Relaxed structures: PbO

In PbO, every Pb atom was replaced by Sr, Sn or Ba. Each began in the structure of PbO, and the atoms and the lattice relaxed within its symmetry.

PbO (P4/nmm), relaxed in LDA (SIESTA):
{"group": "P4/nmm", "origin": 2, "cell": {"a": 4.005, "c": 4.841}, "sites": [["O", "2a", 0.25, 0.75, 0], ["Pb", "2c", 0.25, 0.25, 0.7557]]}

SrO (P4/nmm), unstable to distortion according to a learned potential, relaxed in rev-vdW-DF2 (VASP):
{"group": "P4/nmm", "origin": 2, "cell": {"a": 4.429, "c": 3.396}, "sites": [["O", "2a", 0.25, 0.75, 0], ["Sr", "2c", 0.25, 0.25, 0.69]]}

SrO (P4/nmm), unstable to distortion according to a learned potential, relaxed in LDA (SIESTA):
{"group": "P4/nmm", "origin": 2, "cell": {"a": 4.331, "c": 3.282}, "sites": [["O", "2a", 0.25, 0.75, 0], ["Sr", "2c", 0.25, 0.25, 0.6736]]}

BaO (P4/nmm), unstable to distortion according to a learned potential, relaxed in LDA (SIESTA):
{"group": "P4/nmm", "origin": 2, "cell": {"a": 4.581, "c": 3.606}, "sites": [["Ba", "2c", 0.25, 0.25, 0.6869], ["O", "2a", 0.25, 0.75, 0]]}

SnO (P4/nmm), held on the lattice of PbO, relaxed in rev-vdW-DF2 (VASP):
{"group": "P4/nmm", "origin": 2, "cell": {"a": 4.032, "c": 5.04}, "sites": [["O", "2a", 0.25, 0.75, 0], ["Sn", "2c", 0.25, 0.25, 0.7805]]}

SnO (P4/nmm), held on the lattice of PbO, relaxed in LDA (SIESTA):
{"group": "P4/nmm", "origin": 2, "cell": {"a": 4.005, "c": 4.841}, "sites": [["O", "2a", 0.25, 0.75, 0], ["Sn", "2c", 0.25, 0.25, 0.7728]]}
